Crystal record: AgCu4NiIn2 (Pm)

AgCu4NiIn2 was modelled from AgCu4NiSn2 (Pm; itself made from Cu3Sn by substitution) by replacing Sn by In.

Method
The geometry is from r2SCAN (VASP, 500 eV cutoff) under symmetry constraints. Values from the machine-learned potential PET-OMat-S follow a separate relaxation.

Computing times, on virtual CPUs of a shared Intel Xeon server
Method | k-points | One run
r2SCAN (VASP) | 8×9×8 | 3.9 min on 16 CPUs
SCAN (VASP) | 8×9×8 | 10 min on 8 CPUs
PET-OMat-S | n/a | under 1 s on 1 CPU
One run is the wall time to compute the 8-atom cell from scratch, at fixed geometry with those k-points, plus any analysis of its bands, orbitals and charges, which differs between methods.

The properties listed below are for a state with no moment on Ni. The density of states is a broadened average over interpolated bands, and can be 20% or more from the value at the Fermi level itself.

Structure
data_AgCu4NiIn2
_symmetry_space_group_name_H-M 'Pm'
_symmetry_Int_Tables_number 6
_cell_length_a 5.424
_cell_length_b 4.39
_cell_length_c 5.468
_cell_angle_alpha 90
_cell_angle_beta 117.85
_cell_angle_gamma 90
loop_
_atom_site_label
_atom_site_fract_x
_atom_site_fract_y
_atom_site_fract_z
Ni1 0.1638 0.5 0.3335
Cu1 0.8588 0 0.6852
Cu2 0.6839 0.5 0.8445
Cu3 0.1578 0.5 0.8467
Cu4 0.3103 0 0.1395
Ag1 0.8344 0 0.1563
In1 0.6532 0.5 0.3448
In2 0.3378 0 0.6495

Properties
Method | Formation energy (eV/atom) | Volume per atom (Å³) | Bulk modulus (GPa) | Density of states at E_F (states/eV per atom)
r2SCAN | 0.015 | 14.39 | n/a | 0.37
PET-OMat-S | 0.018 | 14.80 | 110 | n/a

It has no band gap in r2SCAN.

Stability
At 0 K, PET-OMat-S finds no imaginary vibration in a supercell of 64 atoms.